Relaxed structures: InAlSb2

In InAlSb2, one Sb atom in 14 (next to 3 Al and 1 In) was replaced by Si, Ge or Sn. All runs used one cell of 28 atoms, in which the atoms and the lattice relaxed.

Si substituting for Sb (next to 3 Al and 1 In) in InAlSb2 (R3m), 1 in 14, relaxed in r2SCAN (VASP):
{"group": "R3", "cell": {"a": 11.794, "c": 22.019}, "sites": [["Al", "3a", 0, 0, 0.5701], ["Al", "9b", 0.0437, 0.8236, 0.2346], ["Al", "9b", 0.1445, 0.4289, 0.5705], ["In", "3a", 0, 0, 0.0845], ["In", "9b", 0.0492, 0.8091, 0.7387], ["In", "9b", 0.1419, 0.4287, 0.073], ["Sb", "3a", 0, 0, 0.6913], ["Sb", "9b", 0.0468, 0.8096, 0.3567], ["Sb", "9b", 0.0499, 0.8079, 0.8671], ["Sb", "9b", 0.1427, 0.4253, 0.2013], ["Sb", "9b", 0.1469, 0.4348, 0.6921], ["Si", "3a", 0, 0, 0.2023]]}

Si substituting for Sb (next to 3 Al and 1 In) in InAlSb2 (R3m), 1 in 14, relaxed in PBEsol (VASP):
{"group": "R3", "cell": {"a": 11.746, "c": 21.915}, "sites": [["Al", "3a", 0, 0, 0.4301], ["Al", "9b", 0.0489, 0.2378, 0.0964], ["Al", "9b", 0.1567, 0.7104, 0.4322], ["In", "3a", 0, 0, 0.9154], ["In", "9b", 0.0464, 0.2379, 0.5936], ["In", "9b", 0.1426, 0.7163, 0.9279], ["Sb", "3a", 0, 0, 0.3085], ["Sb", "9b", 0.045, 0.2313, 0.9745], ["Sb", "9b", 0.0511, 0.2415, 0.4654], ["Sb", "9b", 0.141, 0.7165, 0.7997], ["Sb", "9b", 0.1426, 0.7134, 0.3099], ["Si", "3a", 0, 0, 0.7977]]}

Ge substituting for Sb (next to 3 Al and 1 In) in InAlSb2 (R3m), 1 in 14, relaxed in r2SCAN (VASP):
{"group": "R3", "cell": {"a": 11.805, "c": 22.035}, "sites": [["Al", "3a", 0, 0, 0.4299], ["Al", "9b", 0.0486, 0.2378, 0.0962], ["Al", "9b", 0.1552, 0.7109, 0.4318], ["Ge", "3a", 0, 0, 0.7969], ["In", "3a", 0, 0, 0.9163], ["In", "9b", 0.0467, 0.238, 0.5938], ["In", "9b", 0.1427, 0.716, 0.9278], ["Sb", "3a", 0, 0, 0.3087], ["Sb", "9b", 0.0455, 0.2323, 0.9747], ["Sb", "9b", 0.0503, 0.2409, 0.4656], ["Sb", "9b", 0.1413, 0.7161, 0.7996], ["Sb", "9b", 0.1426, 0.7136, 0.3098]]}

Sn substituting for Sb (next to 3 Al and 1 In) in InAlSb2 (R3m), 1 in 14, relaxed in r2SCAN (VASP):
{"group": "R3", "cell": {"a": 11.882, "c": 22.138}, "sites": [["Al", "3a", 0, 0, 0.5703], ["Al", "9b", 0.0475, 0.8117, 0.2366], ["Al", "9b", 0.1417, 0.4288, 0.5704], ["In", "3a", 0, 0, 0.077], ["In", "9b", 0.0498, 0.8106, 0.7397], ["In", "9b", 0.143, 0.4288, 0.0722], ["Sb", "3a", 0, 0, 0.6915], ["Sb", "9b", 0.0461, 0.8085, 0.8677], ["Sb", "9b", 0.0481, 0.8081, 0.3581], ["Sb", "9b", 0.1434, 0.4292, 0.2004], ["Sb", "9b", 0.1441, 0.431, 0.6912], ["Sn", "3a", 0, 0, 0.2027]]}
